Relaxed structures: PtS

The amount of As in strained PtS was varied, by putting it in place of one S atom in cells of 72, 32 and 16 atoms. In each cell the atoms and the lattice normal to the strained plane relaxed.

PtS (P42/mmc), under -0.75% of biaxial strain in the (001) plane, relaxed in r2SCAN (VASP):
{"group": "P4_2/mmc", "cell": {"a": 3.449, "c": 6.178}, "sites": [["Pt", "2c", 0, 0.5, 0], ["S", "2e", 0, 0, 0.25]]}

As substituting for S in PtS (P42/mmc), under -0.75% of biaxial strain in the (001) plane, 2.78% As, relaxed in PBEsol (our DFT code):
{"group": "I-42m", "cell": {"a": 14.634, "c": 12.261}, "sites": [["As", "2b", 0, 0, 0.5], ["Pt", "8i", 0.0831, 0.0831, 0.1249], ["Pt", "8i", 0.0852, 0.0852, 0.6286], ["Pt", "8i", 0.249, 0.249, 0.1264], ["Pt", "16j", 0.0829, 0.4169, 0.6252], ["Pt", "16j", 0.083, 0.2495, 0.3754], ["Pt", "16j", 0.0853, 0.2523, 0.8766], ["S", "2a", 0, 0, 0], ["S", "4e", 0, 0, 0.2503], ["S", "8f", 0, 0.3345, 0], ["S", "8g", 0, 0.3335, 0.5], ["S", "8i", 0.1657, 0.1657, 0.2507], ["S", "8i", 0.1671, 0.1671, 0.0008], ["S", "8i", 0.1671, 0.1671, 0.5018], ["S", "8i", 0.1697, 0.1697, 0.7539], ["S", "16j", 0.0004, 0.3333, 0.7503]]}

As substituting for S in PtS (P42/mmc), under -0.75% of biaxial strain in the (001) plane, 6.25% As, relaxed in PBEsol (our DFT code):
{"group": "I-42m", "cell": {"a": 9.756, "c": 12.322}, "sites": [["As", "2b", 0, 0, 0.5], ["Pt", "8i", 0.1241, 0.1241, 0.1249], ["Pt", "8i", 0.1276, 0.1276, 0.629], ["Pt", "16j", 0.1207, 0.371, 0.3764], ["S", "2a", 0, 0, 0], ["S", "4c", 0, 0.5, 0], ["S", "4d", 0, 0.5, 0.25], ["S", "4e", 0, 0, 0.2496], ["S", "8i", 0.2448, 0.2448, 0.2537], ["S", "8i", 0.249, 0.249, 0.5017]]}

As substituting for S in PtS (P42/mmc), under -0.75% of biaxial strain in the (001) plane, 12.5% As, relaxed in PBEsol (our DFT code):
{"group": "I-4m2", "cell": {"a": 6.898, "c": 12.42}, "sites": [["As", "2a", 0, 0, 0], ["Pt", "8i", 0, 0.2502, 0.6247], ["Pt", "8i", 0, 0.2528, 0.1271], ["S", "2b", 0, 0, 0.5], ["S", "2c", 0, 0.5, 0.25], ["S", "2d", 0, 0.5, 0.75], ["S", "4e", 0, 0, 0.2505], ["S", "4f", 0, 0.5, 0.0007]]}

As substituting for S in PtS (P42/mmc), under -0.75% of biaxial strain in the (001) plane, 12.5% As, relaxed in r2SCAN (VASP):
{"group": "I-4m2", "cell": {"a": 6.898, "c": 12.559}, "sites": [["As", "2a", 0, 0, 0], ["Pt", "8i", 0, 0.2501, 0.6248], ["Pt", "8i", 0, 0.2522, 0.1266], ["S", "2b", 0, 0, 0.5], ["S", "2c", 0, 0.5, 0.25], ["S", "2d", 0, 0.5, 0.75], ["S", "4e", 0, 0, 0.2504], ["S", "4f", 0, 0.5, 0.0006]]}
